Computed properties of NbTa2Ge2Si4 (Fmm2)

NbTa2Ge2Si4 was built from NbW2Ge2Si4 (Fmm2; itself made from WSi2 by substitution) by replacing W by Ta.

Method
r2SCAN: meta-GGA DFT, gave the structure
HSE06: hybrid DFT, relaxed for itself
PBEsol: plane-wave DFT, relaxed for itself

Computing times, on virtual CPUs of a shared AMD EPYC server
Method | k-points | One run
r2SCAN | 9×9×9 | 2.5 min on 1 CPU
PBEsol | 9×9×9 | 1.8 min on 1 CPU
r2SCAN+SOC | 9×9×9 | 9.5 min on 12 CPUs
HSE06 | 9×9×9 | 1.7 min on 12 CPUs
PBEsol+DMFT (w2dynamics) | 8×8×8 | not given
One run is the wall time to compute the 9-atom cell from scratch, at fixed geometry with those k-points, plus any analysis of its bands, orbitals and charges, which differs between methods. DMFT's k-points and times are for primitive cells, which can have fewer atoms, and one run covers its bands and all the iterations of its loop.

HSE06 tends to make a metal's bands too wide and its moments too large, so a GGA is often nearer to measurement. The density of states is a broadened average over interpolated bands, and can be 20% or more from the value at the Fermi level itself.

Structure
The crystal is orthorhombic (Fmm2). Its primitive cell in extended XYZ format, in Å:
9
Lattice="4.128 -2.3426 0 4.128 2.3426 0 0 2.3426 7.0234" pbc="T T T"
Si 5.495 2.343 6.996
Si 2.761 2.343 6.996
Si 1.364 2.343 4.705
Si 6.892 2.343 4.705
Ge 1.388 0 2.347
Ge 6.868 0 2.347
Nb 4.128 2.343 4.7
Ta 4.128 0 7.014
Ta 4.128 0 2.329

Stability
At 0 K, PBEsol finds no imaginary vibration at the zone centre.

Properties
Property | Method and value
Formation energy (eV/atom) | r2SCAN gives −0.301, HSE06 gives −0.378, PBEsol gives −0.436
Volume per atom (Å³) | r2SCAN gives 15.09, HSE06 gives 15.02, PBEsol gives 14.92
Bulk modulus (GPa) | r2SCAN gives 176, PBEsol gives 179
Density of states at E_F (states/eV per atom) | r2SCAN gives 0.28, HSE06 gives 0.25, PBEsol gives 0.30
Shear modulus (GPa) | r2SCAN gives 142, PBEsol gives 138
Debye temperature from elasticity (K) | r2SCAN gives 537, PBEsol gives 528

It has no band gap in r2SCAN, and the states at the Fermi level are mainly Ta d and Nb d. It has none in HSE06 either. The machine-learned potential PET-OMAD-S disagrees on the shear modulus, giving 102 GPa. Dynamical mean-field theory (PBEsol+DMFT in w2dynamics; U = 3 eV and J = 0.48 eV on Nb d) describes the paramagnet at 600 K. Such results depend on U and J. The paramagnet is a Fermi liquid. It has a mass enhancement of 1.0 and no large unscreened d moment.